Relaxed structures: NiCuTe

The outermost plane of Cu on both faces of a (001) film of NiCuTe was replaced by Mn, Fe or Ag. The film has 12 atoms in its cell. They relaxed, at the in-plane lattice that an earlier step gave it.

A (001) film of NiCuTe, about 12 Å thick (on the ordered crystal's own axes), relaxed in PBEsol:
12
Lattice="4.0161 0 0 0 4.0161 0 0 0 21.9839" pbc="T T F"
Te 2.008 0 6.406
Cu 0 2.008 6.687
Ni 0 0 8.11
Ni 2.008 2.008 8.11
Cu 2.008 0 9.621
Te 0 2.008 9.732
Te 2.008 0 12.252
Cu 0 2.008 12.363
Ni 0 0 13.874
Ni 2.008 2.008 13.874
Cu 2.008 0 15.297
Te 0 2.008 15.578

A (001) film of NiCuTe, about 12 Å thick (on the ordered crystal's own axes), relaxed in r2SCAN:
12
Lattice="4.0161 0 0 0 4.0161 0 0 0 21.9839" pbc="T T F"
Te 2.008 0 6.331
Cu 0 2.008 6.625
Ni 0 0 8.063
Ni 2.008 2.008 8.063
Cu 2.008 0 9.602
Te 0 2.008 9.689
Te 2.008 0 12.295
Cu 0 2.008 12.382
Ni 0 0 13.921
Ni 2.008 2.008 13.921
Cu 2.008 0 15.359
Te 0 2.008 15.653

A (001) film of NiCuTe, about 12 Å thick (on the ordered crystal's own axes), with Mn for the outermost Cu, spin-polarized, relaxed in PBEsol:
12
Lattice="4.0161 0 0 0 4.0161 0 0 0 22.1723" pbc="T T F"
Te 2.008 0 6.366
Mn 0 2.008 6.69
Ni 0 0 8.187
Ni 2.008 2.008 8.187
Cu 2.008 0 9.705
Te 0 2.008 9.805
Te 2.008 0 12.368
Cu 0 2.008 12.467
Ni 0 0 13.985
Ni 2.008 2.008 13.985
Mn 2.008 0 15.482
Te 0 2.008 15.806

A (001) film of NiCuTe, about 12 Å thick (on the ordered crystal's own axes), with Mn for the outermost Cu, spin-polarized, relaxed in r2SCAN:
12
Lattice="4.0161 0 0 0 4.0161 0 0 0 22.1723" pbc="T T F"
Te 2.008 0 6.249
Mn 0 2.008 6.585
Ni 0 0 8.148
Ni 2.008 2.008 8.148
Cu 2.008 0 9.686
Te 0 2.008 9.761
Te 2.008 0 12.412
Cu 0 2.008 12.486
Ni 0 0 14.024
Ni 2.008 2.008 14.024
Mn 2.008 0 15.588
Te 0 2.008 15.923

A (001) film of NiCuTe, about 12 Å thick (on the ordered crystal's own axes), with Fe for the outermost Cu, spin-polarized, relaxed in PBEsol:
12
Lattice="4.0161 0 0 0 4.0161 0 0 0 22.1723" pbc="T T F"
Te 2.008 0 6.393
Fe 0 2.008 6.798
Ni 0 0 8.19
Ni 2.008 2.008 8.19
Cu 2.008 0 9.7
Te 0 2.008 9.808
Te 2.008 0 12.364
Cu 0 2.008 12.473
Ni 0 0 13.982
Ni 2.008 2.008 13.982
Fe 2.008 0 15.375
Te 0 2.008 15.779

A (001) film of NiCuTe, about 12 Å thick (on the ordered crystal's own axes), with Fe for the outermost Cu, spin-polarized, relaxed in r2SCAN:
12
Lattice="4.0161 0 0 0 4.0161 0 0 0 22.1723" pbc="T T F"
Te 2.008 0 6.294
Fe 0 2.008 6.715
Ni 0 0 8.127
Ni 2.008 2.008 8.127
Cu 2.008 0 9.665
Te 0 2.008 9.764
Te 2.008 0 12.408
Cu 0 2.008 12.508
Ni 0 0 14.046
Ni 2.008 2.008 14.046
Fe 2.008 0 15.457
Te 0 2.008 15.878

A (001) film of NiCuTe, about 12 Å thick (on the ordered crystal's own axes), with Ag for the outermost Cu, relaxed in PBEsol:
12
Lattice="4.0161 0 0 0 4.0161 0 0 0 22.1723" pbc="T T F"
Ag 0 2.008 6.447
Te 2.008 0 6.452
Ni 0 0 8.225
Ni 2.008 2.008 8.225
Cu 2.008 0 9.727
Te 0 2.008 9.816
Te 2.008 0 12.356
Cu 0 2.008 12.445
Ni 0 0 13.947
Ni 2.008 2.008 13.947
Ag 2.008 0 15.725
Te 0 2.008 15.72

A (001) film of NiCuTe, about 12 Å thick (on the ordered crystal's own axes), with Ag for the outermost Cu, relaxed in r2SCAN:
12
Lattice="4.0161 0 0 0 4.0161 0 0 0 22.1723" pbc="T T F"
Te 2.008 0 6.379
Ag 0 2.008 6.364
Ni 0 0 8.185
Ni 2.008 2.008 8.185
Cu 2.008 0 9.71
Te 0 2.008 9.775
Te 2.008 0 12.398
Cu 0 2.008 12.463
Ni 0 0 13.988
Ni 2.008 2.008 13.988
Ag 2.008 0 15.808
Te 0 2.008 15.793
